Relaxed structures: Fe3Si

Films of Fe3Si with (110) faces were cut to different thicknesses. Each has the bulk's composition, and bare surfaces. The in-plane lattice was held at the bulk's, and all atoms relaxed.

The (110) surface of Fe3Si (Fm-3m), 3.9 Å film, spin-polarized, relaxed in PBEsol (GPAW):
8
Lattice="3.9289 0 0 0 5.5563 0 0 0 14.9646" pbc="T T F"
Fe 1.964 0 6.382
Si 1.964 2.778 6.416
Fe 0 1.446 6.6
Fe 0 4.11 6.6
Fe 1.964 1.332 8.364
Fe 1.964 4.224 8.364
Si 0 0 8.549
Fe 0 2.778 8.583

The (110) surface of Fe3Si (Fm-3m), 5.9 Å film, spin-polarized, relaxed in PBEsol (GPAW):
12
Lattice="3.9289 0 0 0 5.5563 0 0 0 16.9291" pbc="T T F"
Fe 1.964 0 6.49
Fe 0 1.425 6.51
Si 1.964 2.778 6.467
Fe 0 4.132 6.51
Si 0 0 8.465
Fe 1.964 1.385 8.465
Fe 0 2.778 8.465
Fe 1.964 4.172 8.465
Fe 1.964 0 10.439
Fe 0 1.425 10.419
Fe 0 4.132 10.419
Si 1.964 2.778 10.462

The (110) surface of Fe3Si (Fm-3m), 7.9 Å film, spin-polarized, relaxed in PBEsol (GPAW):
16
Lattice="3.9289 0 0 0 5.5563 0 0 0 18.8937" pbc="T T F"
Fe 1.964 0 6.444
Si 1.964 2.778 6.442
Fe 0 1.425 6.531
Fe 0 4.131 6.531
Fe 1.964 1.379 8.424
Fe 1.964 4.178 8.424
Si 0 0 8.485
Fe 0 2.778 8.492
Fe 1.964 0 10.402
Si 1.964 2.778 10.409
Fe 0 1.4 10.47
Fe 0 4.157 10.47
Fe 1.964 1.353 12.363
Fe 1.964 4.203 12.363
Si 0 0 12.452
Fe 0 2.778 12.45
